Tetragonal MgLiCuSnSe4 from first principles

This crystal was modelled from MgCu2SnSe4 (I-4) by replacing 50% of the Cu by Li in an ordered pattern.

Our DFT code relaxed the cell in r2SCAN, with our DFT code's soft PAW datasets, plane waves to 500 eV, Gaussian smearing of 0.02 eV. A copy was also relaxed with the hybrid HSE06 (our DFT code) and PBEsol (our DFT code).

Computing times, on virtual CPUs of a shared AMD EPYC server
Method | k-points | One run
r2SCAN (our DFT code) | 6×6×6 | 87 s on 1 CPU
PBEsol (our DFT code) | 6×6×6 | 45 s on 1 CPU
MS1 (VASP) | 6×6×6 | not given
rSCAN (GPAW) | 6×6×6 | not given
HSE06 (our DFT code) | 3×3×3 | 74 s on 1 CPU
r2SCAN50 (our DFT code) | 3×3×3 | 2 min on 1 CPU
One run is the wall time to compute the 8-atom cell from scratch, at fixed geometry with those k-points, plus any analysis of its bands, orbitals and charges, which differs between methods. Semilocal runs correct the energies, forces and stresses of HSE06 (our DFT code) and r2SCAN50 (our DFT code) for a coarse k-mesh, and a single run's time leaves them out.

The HSE06 k-mesh is coarse, which can put its gap about 0.05 eV off.

The crystal is tetragonal (I-4). Its primitive cell in JSON:
{"lattice_angstrom": [[0.0, 5.8694, -4.1025], [0.0, 5.8694, 4.1025], [4.1025, -5.8694, 0.0]], "species": ["Mg", "Li", "Cu", "Se", "Se", "Se", "Se", "Sn"], "fractional": [[0.5, 0.5, 0.0], [0.0, 0.0, 0.0], [0.25, 0.75, 0.5], [0.8909, 0.3833, 0.0187], [0.6167, 0.6354, 0.5076], [0.3646, 0.8722, 0.9813], [0.1278, 0.1091, 0.4924], [0.75, 0.25, 0.5]]}

Method | Band gap (eV) | Formation energy (eV/atom) | Volume per atom (Å³) | Bulk modulus (GPa)
r2SCAN | 0.92 | −0.852 | 24.70 | n/a
HSE06 | 1.75 | −0.857 | 24.89 | n/a
PBEsol | 0.55 | −0.695 | 24.26 | 45

In r2SCAN the gap is direct; the valence edge is mainly Se p and Cu d. r2SCAN50 typically makes a semiconductor's gap 2.2 eV too wide. The hybrid r2SCAN50 in our DFT code disagrees on the band gap, giving 4.53 eV.

At 0 K, r2SCAN finds no imaginary vibration at the zone centre. Its r2SCAN energy of mixing from MgCu2SnSe4 and MgLi2SnSe4 in the I-4 structure is +8 meV/atom.